Crystal record: W3Mn3Pt2 (P-6m2)

This crystal was derived from Mo3Mn3Pt2 (P-6m2; itself made from Mn3Ir by substitution) by replacing Mo by W.

How was it computed?
VASP relaxed the cell in PBEsol, with PBE PAW potentials (Mn_pv, W_sv, Pt), a 500 eV cutoff, Gaussian smearing of 0.1 eV. A copy was also relaxed with the machine-learned potential MACE-MPA-0.

Computing times, on virtual CPUs of a shared server
Method | k-points | One run
PBEsol (VASP) | 8×8×9 | 3.3 min on 1 CPU
r2SCAN (VASP) | 8×8×9 | 5.6 min on 1 CPU
MACE-MPA-0 | n/a | under 1 s on 1 CPU
One run is the wall time to compute the 8-atom cell from scratch, at fixed geometry with those k-points, plus any analysis of its bands, orbitals and charges, which differs between methods.

The density of states is a broadened average over interpolated bands, and can be 20% or more from the value at the Fermi level itself. The properties listed below are for a state with no moment on Mn. The formation energy's elemental references include antiferromagnetic fcc Mn.

Where are the atoms?
The crystal is hexagonal (P-6m2). Its primitive cell in POSCAR format:
W3Mn3Pt2
1.0
4.7378 2.7354 0
-4.7378 2.7354 0
0 0 4.2365
Mn W Pt
3 3 2
Direct
0.1531 0.3061 0.5
0.6939 0.8469 0.5
0.1531 0.8469 0.5
0.8414 0.6829 0
0.3171 0.1586 0
0.8414 0.1586 0
0.6667 0.3333 0.5
0.3333 0.6667 0

What is known of its stability?
At 0 K, MACE-MPA-0 finds no imaginary vibration in a supercell of 64 atoms.

What does the calculation predict?
Property | PBEsol | MACE-MPA-0
Formation energy (eV/atom) | −0.050 | −0.056
Volume per atom (Å³) | 13.73 | 14.77
Bulk modulus (GPa) | n/a | 189
Density of states at E_F (states/eV per atom) | 0.95 | n/a

It has no band gap in PBEsol, and the states at the Fermi level are mainly Mn d and W d.